Relaxed structures: BiSbTe3

In BiSbTe3, every Sb atom was replaced by Al, As or In. Each began in the structure of BiSbTe3, and the atoms and the lattice relaxed within its symmetry.

BiSbTe3 (P21/m), relaxed in PBEsol (our DFT code):
{"group": "P2_1/m", "cell": {"a": 7.372, "b": 4.278, "c": 11.172, "beta": 100.66}, "sites": [["Bi", "2e", 0.1418, 0.75, 0.142], ["Sb", "2e", 0.2649, 0.75, 0.5004], ["Te", "2e", 0.0375, 0.25, 0.3344], ["Te", "2e", 0.2606, 0.25, 0.9774], ["Te", "2e", 0.4619, 0.25, 0.665]]}

BiSbTe3 (P21/m), relaxed in BLYP+D3 (SIESTA):
{"group": "P2_1/m", "cell": {"a": 7.6, "b": 4.434, "c": 11.362, "beta": 99.84}, "sites": [["Bi", "2e", 0.1424, 0.75, 0.144], ["Sb", "2e", 0.2678, 0.75, 0.5126], ["Te", "2e", 0.0446, 0.25, 0.3388], ["Te", "2e", 0.2555, 0.25, 0.9774], ["Te", "2e", 0.462, 0.25, 0.6697]]}

BiAsTe3 (P21/m), relaxed in PBEsol (our DFT code):
{"group": "P2_1/m", "cell": {"a": 7.078, "b": 4.156, "c": 11.001, "beta": 99.68}, "sites": [["As", "2e", 0.2687, 0.75, 0.4983], ["Bi", "2e", 0.147, 0.75, 0.1452], ["Te", "2e", 0.0457, 0.25, 0.3471], ["Te", "2e", 0.2689, 0.25, 0.971], ["Te", "2e", 0.453, 0.25, 0.6512]]}

BiAsTe3 (P21/m), relaxed in BLYP+D3 (SIESTA):
{"group": "P2_1/m", "cell": {"a": 7.335, "b": 4.319, "c": 11.246, "beta": 98.84}, "sites": [["As", "2e", 0.2714, 0.75, 0.5074], ["Bi", "2e", 0.1458, 0.75, 0.1472], ["Te", "2e", 0.049, 0.25, 0.3474], ["Te", "2e", 0.261, 0.25, 0.9714], ["Te", "2e", 0.4531, 0.25, 0.6558]]}

BiInTe3 (P21/m), relaxed in PBEsol (our DFT code):
{"group": "P2_1/m", "cell": {"a": 7.311, "b": 4.447, "c": 10.48, "beta": 91.88}, "sites": [["Bi", "2e", 0.1078, 0.75, 0.146], ["In", "2e", 0.3027, 0.75, 0.5577], ["Te", "2e", 0.0515, 0.25, 0.3552], ["Te", "2e", 0.266, 0.25, 0.971], ["Te", "2e", 0.4968, 0.75, 0.3257]]}

BiInTe3 (P21/m), relaxed in BLYP+D3 (SIESTA):
{"group": "P2_1/m", "cell": {"a": 7.672, "b": 4.612, "c": 10.674, "beta": 91.7}, "sites": [["Bi", "2e", 0.0921, 0.25, 0.8519], ["In", "2e", 0.327, 0.25, 0.4138], ["Te", "2e", 0.0272, 0.75, 0.6492], ["Te", "2e", 0.2606, 0.75, 0.033], ["Te", "2e", 0.4747, 0.25, 0.6737]]}

BiAlTe3 (P21/m), held on the lattice of BiSbTe3, relaxed in PBEsol (our DFT code):
{"group": "P2_1/m", "cell": {"a": 7.372, "b": 4.277, "c": 11.172, "beta": 100.67}, "sites": [["Al", "2e", 0.2739, 0.75, 0.5123], ["Bi", "2e", 0.133, 0.75, 0.1574], ["Te", "2e", 0.0488, 0.25, 0.3716], ["Te", "2e", 0.2567, 0.25, 0.9982], ["Te", "2e", 0.4711, 0.25, 0.6447]]}
